Relaxed structures: SmS

In SmS, every Sm atom was replaced by Sc, La, Lu or Pb. Each began in the structure of SmS, and the atoms and the lattice relaxed within its symmetry.

SmS (Fm-3m), spin-polarized, relaxed in PBEsol (VASP):
{"group": "Fm-3m", "cell": {"a": 5.688}, "sites": [["S", "4a", 0, 0, 0], ["Sm", "4b", 0, 0, 0.5]]}

ScS (Fm-3m), held on the lattice of SmS, relaxed in PBEsol (VASP):
{"group": "Fm-3m", "cell": {"a": 5.688}, "sites": [["S", "4a", 0, 0, 0], ["Sc", "4b", 0, 0, 0.5]]}
